Ti6Al2As (P-62m)

Ti6Al2As was built from Ti6Ga2As (P-62m) by replacing Ga by Al.

r2SCAN: meta-GGA DFT (our DFT code), gave the structure
HSE06: hybrid DFT (our DFT code), at the r2SCAN geometry
PBEsol: plane-wave DFT (our DFT code), relaxed for itself

Computing times, on virtual CPUs of a shared AMD EPYC server
Method | k-points | One run
r2SCAN (our DFT code) | 5×5×9 | 48 s on 1 CPU
PBEsol (our DFT code) | 5×5×9 | 21 s on 1 CPU
rSCAN (VASP) | 5×5×9 | not given
OFR2 (VASP) | 5×5×9 | not given
HSE06 (our DFT code) | 5×5×9 | 91 s on 4 CPUs
HSE12s (our DFT code) | 5×5×9 | 74 s on 4 CPUs
One run is the wall time to compute the 9-atom cell from scratch, at fixed geometry with those k-points, plus any analysis of its bands, orbitals and charges, which differs between methods.

The resistivity is only the part that phonons cause in a perfect, ordered crystal, by the Boltzmann equation with harmonic phonons and no thermal expansion. In tests, half of 74 compounds measured 1.1 to 2 times r2SCAN's value, or 1.2 to 2.1 times PBEsol's, in part from their defects. A quarter measured more, carbides often several times as much, and a few about a third less than was computed. The mean over directions is the inverse of the mean conductivity, and is near a polycrystal's value. HSE06 tends to make a metal's bands too wide and its moments too large, so a GGA is often nearer to measurement. The density of states is a broadened average over interpolated bands, and can be 20% or more from the value at the Fermi level itself.

{"space_group": "P-62m (No. 189)", "abc_angstrom": [7.215, 7.215, 3.318], "angles": [90, 90, 120], "sites": [["Ti", "3f", 0, 0.2653, 0], ["Ti", "3g", 0, 0.6068, 0.5], ["Al", "2c", 0.3333, 0.6667, 0], ["As", "1b", 0, 0, 0.5]]}

Property | r2SCAN | HSE06 | PBEsol
Formation energy (eV/atom) | −0.528 | n/a | −0.487
Volume per atom (Å³) | 16.62 | n/a | 16.27
Resistivity from phonons at 300 K (mean over directions), in μΩ cm | 36.6 | n/a | 40.0
Bulk modulus (GPa) | n/a | n/a | 129
Density of states at E_F (states/eV per atom) | 0.73 | 0.50 | 0.85

It has no band gap in r2SCAN, and the states at the Fermi level are mainly Ti d. It has none in HSE06 or HSE12s either.

At 0 K, r2SCAN finds no imaginary vibration in a supercell of 144 atoms, though the machine-learned potential PET-OMAD-S finds it unstable, with imaginary vibration in a supercell of 36 atoms (down to 111i cm⁻¹).